Computed properties of Ag2AuNTe4 (P-421m)

This crystal was modelled from Ag2CuPTe4 (I-4) by replacing P by N, then rearranging the Cu and Ag atoms into a pattern of space group P-421m, then replacing Cu by Au.

Method
r2SCAN: meta-GGA DFT (our DFT code), gave the structure
PBEsol: plane-wave DFT (our DFT code), relaxed for itself
PET-MAD-S 1.6: machine-learned potential, relaxed for itself
LDA: plane-wave DFT (VASP), relaxed for itself

Computing times, on virtual CPUs of a shared AMD EPYC server
Method | k-points | One run
r2SCAN (our DFT code) | 5×5×3 | 2.6 min on 1 CPU
r2SCAN (VASP) | 5×5×3 | not given
PBEsol (our DFT code) | 5×5×3 | 61 s on 1 CPU
LDA (VASP) | 5×5×3 | not given
r2SCAN+SOC (our DFT code) | 5×5×3 | 73 s on 4 CPUs
HSE06 (our DFT code) | 5×5×3 | 70 s on 8 CPUs
PET-MAD-S 1.6 | n/a | under 1 s on 1 CPU
One run is the wall time to compute the 16-atom cell from scratch, at fixed geometry with those k-points, plus any analysis of its bands, orbitals and charges, which differs between methods.

A machine-learned potential finds that this structure, once disturbed, distorts and gains at least 10 meV per atom. The density of states is a broadened average over interpolated bands, and can be 20% or more from the value at the Fermi level itself.

Structure
data_Ag2AuNTe4
_symmetry_space_group_name_H-M 'P-421m'
_symmetry_Int_Tables_number 113
_cell_length_a 6.368
_cell_length_b 6.368
_cell_length_c 10.599
_cell_angle_alpha 90
_cell_angle_beta 90
_cell_angle_gamma 90
loop_
_atom_site_label
_atom_site_fract_x
_atom_site_fract_y
_atom_site_fract_z
N1 0 0.5 0.2538
Au1 0 0 0.5
Ag1 0 0 0
Ag2 0.5 0 0.2468
Te1 0.2873 0.2127 0.6339
Te2 0.2088 0.2912 0.1395

Properties
Formation energy (eV/atom): r2SCAN gives 0.355, PBEsol gives 0.355, PET-MAD-S 1.6 gives 0.324, LDA gives 0.318
Volume per atom (Å³): r2SCAN gives 26.86, PBEsol gives 25.87, PET-MAD-S 1.6 gives 27.06, LDA gives 25.16
Bulk modulus (GPa): PET-MAD-S 1.6 gives 52
Density of states within 0.4 eV of E_F (states/eV per atom): r2SCAN gives 0.48, PBEsol gives 0.49, LDA gives 0.47

It has no band gap in r2SCAN.

Stability
At 0 K, PBEsol finds it unstable, with imaginary vibration at the zone centre (down to 30i cm⁻¹). In r2SCAN it is unstable against its elements.